Orthorhombic CoRu from first principles

This crystal was modelled from CoFe (P21/m; itself made from Fe by substitution) by replacing Fe by Ru.

Method
Structure relaxed by PBEsol in a DFT program. Relaxed separately: the machine-learned potential PET-OMat-S.

Computing times, on virtual CPUs of a shared Intel Xeon (Granite Rapids) server
Method | k-points | One run
PBEsol | 15×9×8 | 1.8 min on 1 CPU
r2SCAN | 15×9×8 | 87 s on 1 CPU
PET-OMat-S | n/a | under 1 s on 1 CPU
One run is the wall time to compute the 4-atom cell from scratch, at fixed geometry with those k-points, plus any analysis of its bands, orbitals and charges, which differs between methods.

The properties listed below are for a state with no moment on Co. The Fermi velocity is from interpolated bands, which at times puts it 10 to 20% too low. The density of states is a broadened average over interpolated bands, and can be 20% or more from the value at the Fermi level itself.

Structure
{"space_group": "Cmcm (No. 63)", "abc_angstrom": [2.557, 9.339, 3.912], "angles": [90, 90, 90], "sites": [["Ru", "4c", 0, 0.1695, 0.75], ["Co", "4c", 0, 0.5671, 0.25]]}

Properties
Property | Method and value
Formation energy (eV/atom) | PBEsol gives 0.126, PET-OMat-S gives 0.143
Volume per atom (Å³) | PBEsol gives 11.68, PET-OMat-S gives 12.11
Bulk modulus (GPa) | PBEsol gives 318, PET-OMat-S gives 228
Density of states at E_F (states/eV per atom) | PBEsol gives 1.27
Shear modulus (GPa) | PBEsol gives 154, PET-OMat-S gives 123
Debye temperature from elasticity (K) | PBEsol gives 539, PET-OMat-S gives 484
Highest phonon at Γ (cm⁻¹) | PBEsol gives 342, PET-OMat-S gives 329
Mean Fermi velocity (10⁵ m/s) | PBEsol gives 2.5

It has no band gap in PBEsol, and the states at the Fermi level are mainly Co d and Ru d. With 20×12×11 k-points in place of 15×9×8, PBEsol gives a mean Fermi velocity of 2.7 × 10⁵ m/s.

Experiment
A sample of this composition has been made, with a cell that fits P63/mmc (Koester and Horn, 1952).

Stability
At 0 K, PBEsol finds no imaginary vibration at the zone centre. In PBEsol it is unstable against its elements.